Relaxed structures: TaRhCoZn

In TaRhCoZn at 20 GPa, every Ta atom was replaced by Ti, V or Nb. Each began in the structure of TaRhCoZn, and the atoms and the lattice relaxed at 20 GPa within its symmetry.

TaRhCoZn (I-4m2), at 20 GPa, relaxed in BEEF-vdW (VASP):
{"group": "I-4m2", "cell": {"a": 3.942, "c": 6.681}, "sites": [["Co", "2d", 0, 0.5, 0.75], ["Rh", "2c", 0, 0.5, 0.25], ["Ta", "2a", 0, 0, 0], ["Zn", "2b", 0, 0, 0.5]]}

TiRhCoZn (F-43m), at 20 GPa, relaxed in r2SCAN (our DFT code):
{"group": "F-43m", "cell": {"a": 5.754}, "sites": [["Co", "4d", 0.25, 0.25, 0.75], ["Rh", "4c", 0.25, 0.25, 0.25], ["Ti", "4a", 0, 0, 0], ["Zn", "4b", 0, 0, 0.5]]}

TiRhCoZn (F-43m), at 20 GPa, relaxed in PBEsol (our DFT code):
{"group": "F-43m", "cell": {"a": 5.729}, "sites": [["Co", "4c", 0.25, 0.25, 0.25], ["Rh", "4d", 0.25, 0.25, 0.75], ["Ti", "4a", 0, 0, 0], ["Zn", "4b", 0, 0, 0.5]]}

TiRhCoZn (F-43m), at 20 GPa, relaxed in HSE06 (our DFT code):
{"group": "F-43m", "cell": {"a": 5.75}, "sites": [["Co", "4d", 0.25, 0.25, 0.75], ["Rh", "4c", 0.25, 0.25, 0.25], ["Ti", "4a", 0, 0, 0], ["Zn", "4b", 0, 0, 0.5]]}

VRhCoZn (I-4m2), at 20 GPa, relaxed in r2SCAN (our DFT code):
{"group": "I-4m2", "cell": {"a": 3.786, "c": 6.415}, "sites": [["Co", "2d", 0, 0.5, 0.75], ["Rh", "2c", 0, 0.5, 0.25], ["V", "2a", 0, 0, 0], ["Zn", "2b", 0, 0, 0.5]]}

VRhCoZn (I-4m2), at 20 GPa, relaxed in PBEsol (our DFT code):
{"group": "I-4m2", "cell": {"a": 3.743, "c": 6.486}, "sites": [["Co", "2d", 0, 0.5, 0.75], ["Rh", "2c", 0, 0.5, 0.25], ["V", "2a", 0, 0, 0], ["Zn", "2b", 0, 0, 0.5]]}

VRhCoZn (I-4m2), at 20 GPa, relaxed in HSE06 (our DFT code):
{"group": "I-4m2", "cell": {"a": 3.81, "c": 6.307}, "sites": [["Co", "2d", 0, 0.5, 0.75], ["Rh", "2c", 0, 0.5, 0.25], ["V", "2a", 0, 0, 0], ["Zn", "2b", 0, 0, 0.5]]}

NbRhCoZn (I-4m2), at 20 GPa, relaxed in r2SCAN (our DFT code):
{"group": "I-4m2", "cell": {"a": 3.89, "c": 6.674}, "sites": [["Co", "2d", 0, 0.5, 0.75], ["Nb", "2a", 0, 0, 0], ["Rh", "2c", 0, 0.5, 0.25], ["Zn", "2b", 0, 0, 0.5]]}

NbRhCoZn (I-4m2), at 20 GPa, relaxed in PBEsol (our DFT code):
{"group": "I-4m2", "cell": {"a": 3.851, "c": 6.716}, "sites": [["Co", "2d", 0, 0.5, 0.75], ["Nb", "2a", 0, 0, 0], ["Rh", "2c", 0, 0.5, 0.25], ["Zn", "2b", 0, 0, 0.5]]}

NbRhCoZn (I-4m2), at 20 GPa, relaxed in BEEF-vdW (VASP):
{"group": "I-4m2", "cell": {"a": 3.913, "c": 6.761}, "sites": [["Co", "2d", 0, 0.5, 0.75], ["Nb", "2a", 0, 0, 0], ["Rh", "2c", 0, 0.5, 0.25], ["Zn", "2b", 0, 0, 0.5]]}

NbRhCoZn (I-4m2), at 20 GPa, relaxed in HSE06 (our DFT code):
{"group": "I-4m2", "cell": {"a": 3.91, "c": 6.574}, "sites": [["Co", "2d", 0, 0.5, 0.75], ["Nb", "2a", 0, 0, 0], ["Rh", "2c", 0, 0.5, 0.25], ["Zn", "2b", 0, 0, 0.5]]}
